Relaxed structures: K4SiGeP4

A uniaxial stress strained K4SiGeP4 along [001]. Positive strain is tensile. Indices refer to the conventional cell of the ordered crystal (I222). The atoms and the rest of the lattice relaxed, so that the only stress is the imposed one.

K4SiGeP4 (I222), relaxed in r2SCAN:
{"group": "I222", "cell": {"a": 6.216, "b": 6.871, "c": 13.016}, "sites": [["Ge", "2b", 0, 0.5, 0.5], ["K", "8k", 0.2478, 0.1622, 0.3544], ["P", "8k", 0.2419, 0.167, 0.0977], ["Si", "2a", 0, 0, 0]]}

K4SiGeP4 (I222), -2% uniaxial strain along [001], relaxed in r2SCAN:
{"group": "I222", "cell": {"a": 6.218, "b": 6.932, "c": 12.755}, "sites": [["Ge", "2b", 0, 0.5, 0.5], ["K", "8k", 0.2479, 0.1598, 0.3552], ["P", "8k", 0.2419, 0.1673, 0.0986], ["Si", "2a", 0, 0, 0]]}

K4SiGeP4 (I222), -2% uniaxial strain along [001], relaxed in PBEsol:
{"group": "I222", "cell": {"a": 6.2, "b": 6.862, "c": 12.641}, "sites": [["Ge", "2b", 0, 0.5, 0.5], ["K", "8k", 0.2485, 0.1599, 0.3556], ["P", "8k", 0.2417, 0.1686, 0.1001], ["Si", "2a", 0, 0, 0]]}

K4SiGeP4 (I222), -1% uniaxial strain along [001], relaxed in r2SCAN:
{"group": "I222", "cell": {"a": 6.217, "b": 6.9, "c": 12.885}, "sites": [["Ge", "2b", 0, 0.5, 0.5], ["K", "8k", 0.2478, 0.161, 0.3547], ["P", "8k", 0.2419, 0.1673, 0.0981], ["Si", "2a", 0, 0, 0]]}

K4SiGeP4 (I222), -1% uniaxial strain along [001], relaxed in PBEsol:
{"group": "I222", "cell": {"a": 6.199, "b": 6.83, "c": 12.77}, "sites": [["Ge", "2b", 0, 0.5, 0.5], ["K", "8k", 0.2484, 0.1612, 0.3552], ["P", "8k", 0.2416, 0.1682, 0.0997], ["Si", "2a", 0, 0, 0]]}

K4SiGeP4 (I222), +1% uniaxial strain along [001], relaxed in r2SCAN:
{"group": "I222", "cell": {"a": 6.215, "b": 6.844, "c": 13.146}, "sites": [["Ge", "2b", 0, 0.5, 0.5], ["K", "8k", 0.2477, 0.1633, 0.3542], ["P", "8k", 0.2418, 0.1669, 0.0972], ["Si", "2a", 0, 0, 0]]}

K4SiGeP4 (I222), +1% uniaxial strain along [001], relaxed in PBEsol:
{"group": "I222", "cell": {"a": 6.196, "b": 6.771, "c": 13.028}, "sites": [["Ge", "2b", 0, 0.5, 0.5], ["K", "8k", 0.2482, 0.1634, 0.3545], ["P", "8k", 0.2416, 0.1676, 0.099], ["Si", "2a", 0, 0, 0]]}

K4SiGeP4 (I222), +2% uniaxial strain along [001], relaxed in r2SCAN:
{"group": "I222", "cell": {"a": 6.213, "b": 6.818, "c": 13.276}, "sites": [["Ge", "2b", 0, 0.5, 0.5], ["K", "8k", 0.2476, 0.1643, 0.354], ["P", "8k", 0.2418, 0.1668, 0.0967], ["Si", "2a", 0, 0, 0]]}

K4SiGeP4 (I222), +2% uniaxial strain along [001], relaxed in PBEsol:
{"group": "I222", "cell": {"a": 6.195, "b": 6.744, "c": 13.157}, "sites": [["Ge", "2b", 0, 0.5, 0.5], ["K", "8k", 0.2482, 0.1644, 0.3543], ["P", "8k", 0.2416, 0.1673, 0.0986], ["Si", "2a", 0, 0, 0]]}

K4SiGeP4 (I222), +2% uniaxial strain along [001], other dimensions held, relaxed in r2SCAN:
{"group": "I222", "cell": {"a": 6.216, "b": 6.871, "c": 13.276}, "sites": [["Ge", "2b", 0, 0.5, 0.5], ["K", "8k", 0.2477, 0.1648, 0.3543], ["P", "8k", 0.2418, 0.1661, 0.0966], ["Si", "2a", 0, 0, 0]]}

K4SiGeP4 (I222), +2% uniaxial strain along [001], other dimensions held, relaxed in PBEsol:
{"group": "I222", "cell": {"a": 6.198, "b": 6.8, "c": 13.157}, "sites": [["Ge", "2b", 0, 0.5, 0.5], ["K", "8k", 0.2482, 0.1648, 0.3546], ["P", "8k", 0.2416, 0.1666, 0.0984], ["Si", "2a", 0, 0, 0]]}
